Orthorhombic Cu2SnSiO6 from first principles

Cu2SnSiO6 was modelled from CuGeO3 (Pmma) by replacing 50% of the Ge by Sn in an ordered pattern, then replacing Ge by Si.

How was it computed?
The geometry is from r2SCAN+D3(BJ) (our DFT code, 500 eV cutoff) under symmetry constraints. Values from the hybrid HSE06+D3(BJ) (our DFT code) follow a separate relaxation.

Computing times, on virtual CPUs of a shared AMD EPYC server
Method | k-points | One run
r2SCAN+D3(BJ) (our DFT code) | 4×10×6 | 3 min on 1 CPU
v2-sregTM (VASP) | 4×10×6 | not given
HSEsol (our DFT code) | 2×6×4 | 82 s on 2 CPUs
HSE06+D3(BJ) (our DFT code) | 2×5×3 | 1.9 min on 1 CPU
PBEsol+DMFT (w2dynamics) | 12×8×4 | not given
One run is the wall time to compute the 10-atom cell from scratch, at fixed geometry with those k-points, plus any analysis of its bands, orbitals and charges, which differs between methods. Semilocal runs correct the energies, forces and stresses of HSE06+D3(BJ) (our DFT code) for a coarse k-mesh, and a single run's time leaves them out. DMFT's k-points and times are for primitive cells, which can have fewer atoms, and one run covers its bands and all the iterations of its loop.

HSE06+D3(BJ) (our DFT code): In tests on layered crystals, this functional made a layer's own lattice about 1% too small, and put the layers about 3% too close. The HSE06+D3(BJ) k-mesh is coarse, which can put its gap about 0.05 eV off. Bulk Cu2SnSiO6 was computed with parallel spins. At its relaxed geometry under rVV10, the lower of two antiparallel starts ends about 40 meV per magnetic atom lower, so the moment, gap and stability given are not the ground state's.

Where are the atoms?
The crystal is orthorhombic (Pmm2). Its primitive cell in POSCAR format:
Cu2SnSiO6
1.0
7.896 0 0
0 2.9657 0
0 0 5.0117
O Cu Sn Si
6 2 1 1
Direct
0.25 0 0.701
0.75 0 0.4102
0.0564 0.5 0.2064
0.9196 0.5 0.7524
0.4436 0.5 0.2064
0.5804 0.5 0.7524
0.9933 0 0.9779
0.5067 0 0.9779
0.25 0.5 0.4489
0.75 0.5 0.5664

What does the calculation predict?
Property | Method and value
Band gap (eV) | r2SCAN+D3(BJ) gives 0.91, HSE06+D3(BJ) gives 2.73
Formation energy (eV/atom) | r2SCAN+D3(BJ) gives −1.577, HSE06+D3(BJ) gives −1.506
Spin moment per atom (μB) | r2SCAN+D3(BJ) gives 0.20, HSE06+D3(BJ) gives 0.20
Volume per atom (Å³) | r2SCAN+D3(BJ) gives 11.74, HSE06+D3(BJ) gives 11.72

In r2SCAN+D3(BJ) the valence edge is mainly O p and Cu d; the conduction edge is mainly Cu d. PBEsol+SOC in the program VASP disagrees on the band gap, giving 0.00 eV. rVV10 in our DFT code disagrees on the band gap, giving 0.04 eV. Dynamical mean-field theory (PBEsol+DMFT in w2dynamics; U = 9.4 eV and J = 0.98 eV on Cu d; a static U of 8 eV on O p) describes the paramagnet at 600 K. Such results depend on U and J, and a gap is typically 0.6 eV off. The paramagnet is an insulator, whose states are 61% Cu d just below the gap and 3% just above. It has a gap of about 2.5 eV and unscreened d moments of up to 0.9 μB.

What is known of its stability?
At 0 K, r2SCAN+D3(BJ) finds a vibration that is very soft or unstable, though rVV10 in our DFT code finds no imaginary vibration at the zone centre.